Relaxed structures: HgCdSe2

In HgCdSe2, every Hg atom was replaced by Mg or Pb. Each began in the structure of HgCdSe2, and the atoms and the lattice relaxed within its symmetry.

HgCdSe2 (R3m), relaxed in vdW-DF2 (VASP):
{"group": "R3m", "cell": {"a": 4.548, "c": 44.488}, "sites": [["Cd", "3a", 0, 0, 0.6246], ["Cd", "3a", 0, 0, 0.8759], ["Hg", "3a", 0, 0, 0.1255], ["Hg", "3a", 0, 0, 0.3742], ["Se", "3a", 0, 0, 0.0626], ["Se", "3a", 0, 0, 0.311], ["Se", "3a", 0, 0, 0.5624], ["Se", "3a", 0, 0, 0.8138]]}

HgCdSe2 (R3m), relaxed in HISS+SOC (our DFT code):
{"group": "R3m", "cell": {"a": 4.321, "c": 42.287}, "sites": [["Cd", "3a", 0, 0, 0.1249], ["Cd", "3a", 0, 0, 0.3749], ["Hg", "3a", 0, 0, 0.625], ["Hg", "3a", 0, 0, 0.875], ["Se", "3a", 0, 0, 0.1875], ["Se", "3a", 0, 0, 0.4375], ["Se", "3a", 0, 0, 0.6876], ["Se", "3a", 0, 0, 0.9375]]}

HgCdSe2 (R3m), relaxed in rev-vdW-DF2 (CP2K):
{"group": "R3m", "cell": {"a": 4.409, "c": 43.092}, "sites": [["Cd", "3a", 0, 0, 0.6248], ["Cd", "3a", 0, 0, 0.8755], ["Hg", "3a", 0, 0, 0.1254], ["Hg", "3a", 0, 0, 0.3746], ["Se", "3a", 0, 0, 0.0626], ["Se", "3a", 0, 0, 0.3116], ["Se", "3a", 0, 0, 0.5624], ["Se", "3a", 0, 0, 0.8132]]}

MgCdSe2 (R3m), relaxed in r2SCAN (our DFT code):
{"group": "R3m", "cell": {"a": 4.274, "c": 41.832}, "sites": [["Cd", "3a", 0, 0, 0.1266], ["Cd", "3a", 0, 0, 0.3741], ["Mg", "3a", 0, 0, 0.6234], ["Mg", "3a", 0, 0, 0.8758], ["Se", "3a", 0, 0, 0.1901], ["Se", "3a", 0, 0, 0.4375], ["Se", "3a", 0, 0, 0.685], ["Se", "3a", 0, 0, 0.9374]]}

MgCdSe2 (R3m), relaxed in vdW-DF2 (VASP):
{"group": "R3m", "cell": {"a": 4.391, "c": 43.101}, "sites": [["Cd", "3a", 0, 0, 0.1275], ["Cd", "3a", 0, 0, 0.3737], ["Mg", "3a", 0, 0, 0.6228], ["Mg", "3a", 0, 0, 0.8764], ["Se", "3a", 0, 0, 0.1915], ["Se", "3a", 0, 0, 0.4374], ["Se", "3a", 0, 0, 0.6835], ["Se", "3a", 0, 0, 0.9373]]}

MgCdSe2 (R3m), relaxed in HISS+SOC (our DFT code):
{"group": "R3m", "cell": {"a": 4.262, "c": 41.69}, "sites": [["Cd", "3a", 0, 0, 0.1264], ["Cd", "3a", 0, 0, 0.3742], ["Mg", "3a", 0, 0, 0.6236], ["Mg", "3a", 0, 0, 0.8757], ["Se", "3a", 0, 0, 0.1898], ["Se", "3a", 0, 0, 0.4375], ["Se", "3a", 0, 0, 0.6853], ["Se", "3a", 0, 0, 0.9375]]}

PbCdSe2 (R3m), unstable to distortion according to a learned potential, relaxed in r2SCAN (our DFT code):
{"group": "R3m", "cell": {"a": 4.362, "c": 48.844}, "sites": [["Cd", "3a", 0, 0, 0.1195], ["Cd", "3a", 0, 0, 0.3814], ["Pb", "3a", 0, 0, 0.632], ["Pb", "3a", 0, 0, 0.871], ["Se", "3a", 0, 0, 0.1755], ["Se", "3a", 0, 0, 0.4371], ["Se", "3a", 0, 0, 0.6976], ["Se", "3a", 0, 0, 0.9359]]}

PbCdSe2 (R3m), unstable to distortion according to a learned potential, relaxed in PBEsol (our DFT code):
{"group": "R3m", "cell": {"a": 4.328, "c": 48.213}, "sites": [["Cd", "3a", 0, 0, 0.6187], ["Cd", "3a", 0, 0, 0.8803], ["Pb", "3a", 0, 0, 0.1285], ["Pb", "3a", 0, 0, 0.3678], ["Se", "3a", 0, 0, 0.0644], ["Se", "3a", 0, 0, 0.3028], ["Se", "3a", 0, 0, 0.563], ["Se", "3a", 0, 0, 0.8244]]}

PbCdSe2 (R3m), unstable to distortion according to a learned potential, relaxed in vdW-DF2 (VASP):
{"group": "R3m", "cell": {"a": 4.549, "c": 49.915}, "sites": [["Cd", "3a", 0, 0, 0.12], ["Cd", "3a", 0, 0, 0.3807], ["Pb", "3a", 0, 0, 0.6315], ["Pb", "3a", 0, 0, 0.8716], ["Se", "3a", 0, 0, 0.1767], ["Se", "3a", 0, 0, 0.4372], ["Se", "3a", 0, 0, 0.6965], ["Se", "3a", 0, 0, 0.9359]]}

PbCdSe2 (R3m), unstable to distortion according to a learned potential, relaxed in HISS+SOC (our DFT code):
{"group": "R3m", "cell": {"a": 4.335, "c": 48.961}, "sites": [["Cd", "3a", 0, 0, 0.6185], ["Cd", "3a", 0, 0, 0.8807], ["Pb", "3a", 0, 0, 0.1296], ["Pb", "3a", 0, 0, 0.3682], ["Se", "3a", 0, 0, 0.0639], ["Se", "3a", 0, 0, 0.3018], ["Se", "3a", 0, 0, 0.5627], ["Se", "3a", 0, 0, 0.8245]]}

PbCdSe2 (R3m), unstable to distortion according to a learned potential, relaxed in rev-vdW-DF2 (CP2K):
{"group": "R3m", "cell": {"a": 4.407, "c": 49.167}, "sites": [["Cd", "3a", 0, 0, 0.6187], ["Cd", "3a", 0, 0, 0.8801], ["Pb", "3a", 0, 0, 0.1286], ["Pb", "3a", 0, 0, 0.3681], ["Se", "3a", 0, 0, 0.0644], ["Se", "3a", 0, 0, 0.3031], ["Se", "3a", 0, 0, 0.563], ["Se", "3a", 0, 0, 0.8241]]}

PbCdSe2 (R3m), held on the lattice of HgCdSe2, relaxed in r2SCAN (our DFT code):
{"group": "R3m", "cell": {"a": 4.358, "c": 42.61}, "sites": [["Cd", "3a", 0, 0, 0.6214], ["Cd", "3a", 0, 0, 0.885], ["Pb", "3a", 0, 0, 0.1295], ["Pb", "3a", 0, 0, 0.367], ["Se", "3a", 0, 0, 0.0628], ["Se", "3a", 0, 0, 0.2992], ["Se", "3a", 0, 0, 0.5608], ["Se", "3a", 0, 0, 0.8244]]}

PbCdSe2 (R3m), held on the lattice of HgCdSe2, relaxed in PBEsol (our DFT code):
{"group": "R3m", "cell": {"a": 4.323, "c": 42.242}, "sites": [["Cd", "3a", 0, 0, 0.6215], ["Cd", "3a", 0, 0, 0.8854], ["Pb", "3a", 0, 0, 0.1294], ["Pb", "3a", 0, 0, 0.3666], ["Se", "3a", 0, 0, 0.0629], ["Se", "3a", 0, 0, 0.2988], ["Se", "3a", 0, 0, 0.5607], ["Se", "3a", 0, 0, 0.8247]]}

PbCdSe2 (R3m), held on the lattice of HgCdSe2, relaxed in vdW-DF2 (VASP):
{"group": "R3m", "cell": {"a": 4.548, "c": 44.487}, "sites": [["Cd", "3a", 0, 0, 0.6215], ["Cd", "3a", 0, 0, 0.8829], ["Pb", "3a", 0, 0, 0.129], ["Pb", "3a", 0, 0, 0.3682], ["Se", "3a", 0, 0, 0.0629], ["Se", "3a", 0, 0, 0.3013], ["Se", "3a", 0, 0, 0.5614], ["Se", "3a", 0, 0, 0.8229]]}

PbCdSe2 (R3m), held on the lattice of HgCdSe2, relaxed in HISS+SOC (our DFT code):
{"group": "R3m", "cell": {"a": 4.32, "c": 42.286}, "sites": [["Cd", "3a", 0, 0, 0.6214], ["Cd", "3a", 0, 0, 0.8847], ["Pb", "3a", 0, 0, 0.1297], ["Pb", "3a", 0, 0, 0.3671], ["Se", "3a", 0, 0, 0.0629], ["Se", "3a", 0, 0, 0.2993], ["Se", "3a", 0, 0, 0.5608], ["Se", "3a", 0, 0, 0.824]]}
